Relaxed structures: HfZr3O8

In HfZr3O8, every O atom was replaced by S or Se. Each began in the structure of HfZr3O8, and the atoms and the lattice relaxed within its symmetry.

HfZr3O8 (P-42m), relaxed in AM05 (Quantum ESPRESSO):
{"group": "P-42m", "cell": {"a": 5.07, "c": 5.19}, "sites": [["Hf", "1a", 0, 0, 0], ["O", "4n", 0.2491, 0.2491, 0.8011], ["O", "4n", 0.2495, 0.2495, 0.2998], ["Zr", "1d", 0.5, 0.5, 0], ["Zr", "2f", 0, 0.5, 0.5]]}

HfZr3O8 (P-42m), relaxed in LDA (SIESTA):
{"group": "P-42m", "cell": {"a": 5.033, "c": 5.103}, "sites": [["Hf", "1a", 0, 0, 0], ["O", "4n", 0.2425, 0.2425, 0.7911], ["O", "4n", 0.2596, 0.2596, 0.2898], ["Zr", "1d", 0.5, 0.5, 0], ["Zr", "2f", 0, 0.5, 0.5]]}

HfZr3S8 (P-43m), unstable to distortion according to a learned potential, relaxed in r2SCAN (VASP):
{"group": "P-43m", "cell": {"a": 6.274}, "sites": [["Hf", "1a", 0, 0, 0], ["S", "4e", 0.2242, 0.2242, 0.7758], ["S", "4e", 0.2909, 0.2909, 0.2909], ["Zr", "3c", 0, 0.5, 0.5]]}

HfZr3S8 (P-43m), unstable to distortion according to a learned potential, relaxed in AM05 (Quantum ESPRESSO):
{"group": "P-43m", "cell": {"a": 6.213}, "sites": [["Hf", "1a", 0, 0, 0], ["S", "4e", 0.2272, 0.2272, 0.7728], ["S", "4e", 0.2882, 0.2882, 0.2882], ["Zr", "3c", 0, 0.5, 0.5]]}

HfZr3S8 (P-43m), unstable to distortion according to a learned potential, relaxed in LDA (SIESTA):
{"group": "P-43m", "cell": {"a": 6.172}, "sites": [["Hf", "1a", 0, 0, 0], ["S", "4e", 0.2267, 0.2267, 0.7733], ["S", "4e", 0.2873, 0.2873, 0.2873], ["Zr", "3c", 0, 0.5, 0.5]]}

HfZr3Se8 (P-43m), unstable to distortion according to a learned potential, relaxed in r2SCAN (VASP):
{"group": "P-43m", "cell": {"a": 6.596}, "sites": [["Hf", "1a", 0, 0, 0], ["Se", "4e", 0.2249, 0.2249, 0.7751], ["Se", "4e", 0.2898, 0.2898, 0.2898], ["Zr", "3c", 0, 0.5, 0.5]]}

HfZr3Se8 (P-43m), unstable to distortion according to a learned potential, relaxed in AM05 (Quantum ESPRESSO):
{"group": "P-43m", "cell": {"a": 6.534}, "sites": [["Hf", "1a", 0, 0, 0], ["Se", "4e", 0.2281, 0.2281, 0.7719], ["Se", "4e", 0.2863, 0.2863, 0.2863], ["Zr", "3c", 0, 0.5, 0.5]]}

HfZr3Se8 (P-43m), unstable to distortion according to a learned potential, relaxed in LDA (SIESTA):
{"group": "P-43m", "cell": {"a": 6.507}, "sites": [["Hf", "1a", 0, 0, 0], ["Se", "4e", 0.2264, 0.2264, 0.7736], ["Se", "4e", 0.2868, 0.2868, 0.2868], ["Zr", "3c", 0, 0.5, 0.5]]}
